Trigonal HfNb3Ru2N6 from first principles

HfNb3Ru2N6 was derived from HfNb3V2N6 (P3m1; itself made from NbN by substitution) by replacing V by Ru.

Method
The geometry is from r2SCAN (500 eV cutoff) under symmetry constraints. Values from the hybrid HSE06 and PBEsol follow a separate relaxation.

Computing times, on virtual CPUs of a shared AMD EPYC server
Method | k-points | One run
r2SCAN | 13×13×2 | 84 s on 1 CPU
PBEsol | 13×13×2 | 37 s on 1 CPU
r2SCAN+SOC | 13×13×2 | 1.7 min on 2 CPUs
HSE06 | 12×12×2 | 1.8 min on 6 CPUs
One run is the wall time to compute the 12-atom cell from scratch, at fixed geometry with those k-points, plus any analysis of its bands, orbitals and charges, which differs between methods.

A machine-learned potential finds that this structure, once disturbed, distorts and gains at least 161 meV per atom. HSE06 tends to make a metal's bands too wide and its moments too large, so a GGA is often nearer to measurement. The density of states is a broadened average over interpolated bands, and can be 20% or more from the value at the Fermi level itself.

Structure
data_HfNb3Ru2N6
_symmetry_space_group_name_H-M 'P3m1'
_symmetry_Int_Tables_number 156
_cell_length_a 3.04
_cell_length_b 3.04
_cell_length_c 16.336
_cell_angle_alpha 90
_cell_angle_beta 90
_cell_angle_gamma 120
loop_
_atom_site_label
_atom_site_fract_x
_atom_site_fract_y
_atom_site_fract_z
N1 0 0 0.1545
N2 0 0 0.9941
N3 0 0 0.5013
N4 0 0 0.3258
N5 0 0 0.8255
N6 0 0 0.6661
Ru1 0.6667 0.3333 0.2659
Ru2 0.6667 0.3333 0.932
Nb1 0.3333 0.6667 0.0838
Nb2 0.6667 0.3333 0.5833
Nb3 0.3333 0.6667 0.7538
Hf1 0.3333 0.6667 0.4138

Properties
Method | Formation energy (eV/atom) | Volume per atom (Å³) | Density of states within 0.4 eV of E_F (states/eV per atom) | Highest phonon at Γ (cm⁻¹)
r2SCAN | −0.568 | 10.90 | 0.53 | n/a
HSE06 | −0.473 | 10.74 | 0.35 | n/a
PBEsol | −0.591 | 10.60 | 0.56 | 641

It has no band gap in r2SCAN, and the states at the Fermi level are mainly Ru d, Nb d and N p. It has none in HSE06 either.

Stability
At 0 K, PBEsol finds it unstable, with imaginary vibration at the zone centre (down to 241i cm⁻¹).